Relaxed structures: Ca3MnO4

Films of Ca3MnO4 with (010) faces were cut to different thicknesses. Each has the bulk's composition, and bare surfaces. Indices refer to the conventional cell of the ordered crystal (C2/m). On the cubic axes of the simpler crystal in which Ca and Mn aren't told apart, (010) is of the type {110}. The in-plane lattice was held at the bulk's, and all atoms relaxed.

Ca3MnO4 (C2/m), spin-polarized, relaxed in PBEsol (Quantum ESPRESSO):
{"group": "C2/m", "cell": {"a": 10.906, "b": 3.312, "c": 5.731, "beta": 99.73}, "sites": [["Ca", "2d", 0, 0.5, 0.5], ["Ca", "4i", 0.2486, 0.5, 0.2453], ["Mn", "2a", 0, 0, 0], ["O", "4i", 0.1187, 0.5, 0.8816], ["O", "4i", 0.125, 0, 0.3695]]}

The (010) surface of Ca3MnO4 (C2/m), 5.0 Å film, spin-polarized, relaxed in PBEsol (Quantum ESPRESSO):
24
Lattice="5.7311 0.0006 0 -1.844 10.7485 0 0 0 16.3163" pbc="T T F"
Ca 0.812 2.644 6.496
Ca 3.075 8.105 6.496
Ca 2.866 0 6.601
O 3.276 4.251 6.591
O 0.612 6.498 6.591
Mn -0.922 5.374 6.663
O 4.909 1.125 6.8
O -1.022 9.624 6.8
Mn 0 0 8.158
O 1.972 1.436 8.158
Ca 3.867 2.753 8.158
O 0.146 3.904 8.158
Ca 1.944 5.375 8.158
O 3.741 6.846 8.158
Ca 0.02 7.996 8.158
O 1.915 9.313 8.158
O 4.909 1.125 9.516
O -1.022 9.624 9.516
Ca 2.866 0 9.715
O 3.276 4.251 9.726
Mn -0.922 5.374 9.654
O 0.612 6.498 9.726
Ca 0.812 2.644 9.82
Ca 3.075 8.105 9.82

The (010) surface of Ca3MnO4 (C2/m), 6.6 Å film, spin-polarized, relaxed in PBEsol (Quantum ESPRESSO):
32
Lattice="5.7311 0.0006 0 -1.844 10.7485 0 0 0 17.9744" pbc="T T F"
Ca 2.866 0 6.515
Ca 0.837 2.786 6.484
Ca 3.05 7.963 6.484
O 4.815 1.314 6.588
O -0.928 9.435 6.588
O 3.201 4.281 6.69
O 0.686 6.468 6.69
Mn -0.922 5.374 6.866
Mn 0 0 7.762
O 1.888 1.394 7.926
O 1.999 9.356 7.926
Ca 3.862 2.719 8.12
O 0.071 3.994 8.132
O 3.816 6.756 8.132
Ca 0.025 8.03 8.12
Ca 1.944 5.375 8.173
Ca 2.866 0 9.802
O 4.738 1.381 9.842
O -0.851 9.368 9.842
Ca 0.947 2.656 9.855
Ca 2.94 8.093 9.855
O 2.921 3.981 10.048
O 0.966 6.768 10.048
Mn -0.922 5.374 10.212
Mn 0 0 11.109
O 1.608 1.094 11.285
O 2.279 9.655 11.285
O -0.006 4.061 11.387
O 3.893 6.688 11.387
Ca 3.972 2.588 11.491
Ca 1.944 5.375 11.459
Ca -0.085 8.161 11.491

The (010) surface of Ca3MnO4 (C2/m), 8.3 Å film, spin-polarized, relaxed in PBEsol (Quantum ESPRESSO):
40
Lattice="5.7311 0.0006 0 -1.844 10.7485 0 0 0 19.6326" pbc="T T F"
Ca 0.764 2.689 6.512
Ca 3.123 8.06 6.512
Ca 2.866 0 6.589
O 3.254 4.264 6.612
O 0.633 6.485 6.612
O 4.827 1.247 6.683
O -0.939 9.502 6.683
Mn -0.922 5.374 6.761
O 1.919 1.408 8.035
O 1.968 9.341 8.035
Mn 0 0 8.068
Ca 3.847 2.724 8.124
Ca 1.944 5.375 8.095
Ca 0.04 8.025 8.124
O 0.059 3.996 8.169
O 3.828 6.753 8.169
Ca 2.866 0 9.816
O 4.82 1.245 9.816
Ca 0.94 2.632 9.816
O 3.006 4.097 9.816
Mn -0.922 5.374 9.816
O 0.881 6.652 9.816
Ca 2.947 8.117 9.816
O -0.933 9.504 9.816
Ca 3.847 2.724 11.508
O 0.059 3.996 11.463
Ca 1.944 5.375 11.537
O 3.828 6.753 11.463
Ca 0.04 8.025 11.508
Mn 0 0 11.564
O 1.919 1.408 11.597
O 1.968 9.341 11.597
O 4.827 1.247 12.95
Mn -0.922 5.374 12.871
O -0.939 9.502 12.95
Ca 2.866 0 13.044
O 3.254 4.264 13.02
O 0.633 6.485 13.02
Ca 0.764 2.689 13.121
Ca 3.123 8.06 13.121
